Relaxed structures: Co6Pd

Films of Co6Pd with (100) faces were cut to different thicknesses. Each has the bulk's composition, and bare surfaces. Indices refer to the conventional cell of the ordered crystal (C2/m). On the cubic axes of the simpler crystal in which Co and Pd aren't told apart, (100) is of the type {310}. The in-plane lattice was held at the bulk's, and all atoms relaxed.

The (100) surface of Co6Pd (C2/m), 11.7 Å film, spin-polarized, relaxed in PBEsol (VASP):
21
Lattice="3.5353 0 0 0 5.5908 0 0 0 24.2194" pbc="T T F"
Co 1.768 3.933 6.583
Co 0 2.707 7.287
Co 1.768 1.256 7.684
Pd 0 5.102 8.011
Co 1.768 3.369 8.869
Co 0 1.701 9.398
Co 1.768 0.082 9.844
Co 0 3.909 10.388
Co 1.768 2.202 11.005
Co 0 0.628 11.548
Pd 1.768 4.491 12.11
Co 0 2.763 12.671
Co 1.768 1.189 13.214
Co 0 5.073 13.831
Co 1.768 3.309 14.376
Co 0 1.689 14.822
Co 1.768 0.022 15.35
Pd 0 3.88 16.209
Co 1.768 2.135 16.536
Co 0 0.684 16.932
Co 1.768 5.049 17.637
